Os8AlGa (P4/m)

This crystal was derived from Fe4Al (I4/m) by replacing Fe by Os, then making a 1 + 1 superlattice of Al and Ga (001) planes.

Method
We optimised the atoms and lattice with plane-wave r2SCAN in VASP, keeping the symmetry. For comparison we relaxed it with the machine-learned potential PET-MAD-S 1.6 and optPBE-vdW (VASP).

Computing times, on virtual CPUs of a shared Intel Xeon server
Method | k-points | One run
r2SCAN (VASP) | 8×5×5 | not given
r2SCAN (GPAW) | 8×5×5 | 3.2 min on 4 CPUs
optPBE-vdW (VASP) | 8×5×5 | not given
r2SCAN+rVV10 (VASP) | 8×5×5 | not given
PET-MAD-S 1.6 | n/a | under 1 s on 1 CPU
One run is the wall time to compute the 10-atom cell from scratch, at fixed geometry with those k-points, plus any analysis of its bands, orbitals and charges, which differs between methods.

optPBE-vdW is a nonlocal van der Waals functional whose exchange was fitted to molecular dimers. The density of states is a broadened average over interpolated bands, and can be 20% or more from the value at the Fermi level itself. The k-mesh alone can make changes of about 3% in the density of states, so its trend here is hardly resolved.

Structure
The crystal is tetragonal (P4/m). Its primitive cell in extended XYZ format, in Å:
10
Lattice="0 0 3.8297 6.0709 0 0 0 6.0709 0" pbc="T T T"
Ga 0 0 0
Al 3.035 3.035 1.915
Os 4.88 3.642 0
Os 1.859 0.623 1.915
Os 1.191 2.429 0
Os 4.211 5.448 1.915
Os 2.429 4.88 0
Os 5.448 1.859 1.915
Os 3.642 1.191 0
Os 0.623 4.211 1.915

Properties
Property | r2SCAN | PET-MAD-S 1.6 | optPBE-vdW
Formation energy (eV/atom) | 0.140 | 0.134 | 0.142
Volume per atom (Å³) | 14.11 | 14.03 | 14.55
Bulk modulus (GPa) | n/a | 321 | n/a
Density of states within 0.4 eV of E_F (states/eV per atom) | 0.92 | n/a | 1.01

It has no band gap in r2SCAN, and the states at the Fermi level are mainly Os d.

Stability
At 0 K, PET-MAD-S 1.6 finds no imaginary vibration in a supercell of 80 atoms. In r2SCAN it is unstable against its elements.